Crystal record: TiMo2SnTe8 (C2/m)

TiMo2SnTe8 was modelled from TiMo2SnS8 (C2/m; itself made from SnS2 by substitution) by replacing S by Te.

PBEsol: plane-wave DFT, gave the structure
SevenNet-0: machine-learned potential, relaxed for itself
r2SCAN: meta-GGA DFT, relaxed for itself

Computing times, on virtual CPUs of a shared Intel Xeon (Granite Rapids) server
Method | k-points | One run
PBEsol | 6×6×5 | 3.3 min on 2 CPUs
r2SCAN | 6×6×5 | 2.8 min on 2 CPUs
SevenNet-0 | n/a | under 1 s on 1 CPU
One run is the wall time to compute the 12-atom cell from scratch, at fixed geometry with those k-points, plus any analysis of its bands, orbitals and charges, which differs between methods.

A machine-learned potential finds that this structure, once disturbed, distorts and gains at least 41 meV per atom. The density of states is a broadened average over interpolated bands, and can be 20% or more from the value at the Fermi level itself.

Method | Formation energy (eV/atom) | Volume per atom (Å³) | Bulk modulus (GPa) | Density of states within 0.4 eV of E_F (states/eV per atom)
PBEsol | −0.228 | 27.72 | n/a | 0.57
SevenNet-0 | −0.356 | 31.06 | 18 | n/a
r2SCAN | −0.266 | 29.35 | n/a | 0.54

It has no band gap in PBEsol, and the states at the Fermi level are mainly Mo d and Te p.

At 0 K, SevenNet-0 finds it unstable, with imaginary vibration at the zone centre (down to 67i cm⁻¹).

The crystal is monoclinic (C2/m). Its primitive cell in POSCAR format:
TiMo2SnTe8
1.0
6.3648 -3.5654 -0.0197
6.3648 3.5654 -0.0197
-4.1975 0 7.3428
Te Ti Mo Sn
8 1 2 1
Direct
0.2445 0.2445 0.7414
0.2739 0.7396 0.2736
0.2614 0.2614 0.2673
0.7396 0.2739 0.2736
0.7555 0.7555 0.2586
0.7261 0.2604 0.7264
0.7386 0.7386 0.7327
0.2604 0.7261 0.7264
0 0 0.5
0 0.5 0.5
0.5 0 0.5
0 0 0